Computed properties of Sn8Sb4BrCl3 (R-3m)

This crystal was derived from Sn2AsCl (R-3m; itself made from SnTe by substitution) by replacing As by Sb, then replacing 25% of the Cl by Br in an ordered pattern.

The geometry is from PBE (VASP, 450 eV cutoff) under symmetry constraints. Values from the machine-learned potential MACE-MPA-0 follow a separate relaxation.

Computing times, on virtual CPUs of a shared server
Method | k-points | One run
PBE (VASP) | 3×3×3 | 3.8 min on 2 CPUs
SCAN (VASP) | 3×3×3 | 3.5 min on 2 CPUs
MACE-MPA-0 | n/a | under 1 s on 1 CPU
One run is the wall time to compute the 16-atom cell from scratch, at fixed geometry with those k-points, plus any analysis of its bands, orbitals and charges, which differs between methods.

The formation energy's elemental references include the Br2 molecule.

data_Sn8Sb4BrCl3
_symmetry_space_group_name_H-M 'R-3m'
_symmetry_Int_Tables_number 166
_cell_length_a 8.97
_cell_length_b 8.97
_cell_length_c 21.446
_cell_angle_alpha 90
_cell_angle_beta 90
_cell_angle_gamma 120
loop_
_atom_site_label
_atom_site_fract_x
_atom_site_fract_y
_atom_site_fract_z
Br1 0 0 0
Cl1 0 0.5 0
Sb1 0 0.5 0.5
Sb2 0 0 0.5
Sn1 0 0 0.2445
Sn2 0.1679 0.3358 0.0896

At 0 K, MACE-MPA-0 finds it unstable, with imaginary vibration at the zone centre (down to 57i cm⁻¹).

Formation energy (eV/atom): PBE gives −0.304, MACE-MPA-0 gives −0.310
Volume per atom (Å³): PBE gives 31.13, MACE-MPA-0 gives 31.01
Bulk modulus (GPa): MACE-MPA-0 gives 31

It has no band gap in PBE. Local-orbital LDA in the program SIESTA disagrees on the volume per atom, giving 28.48 Å³.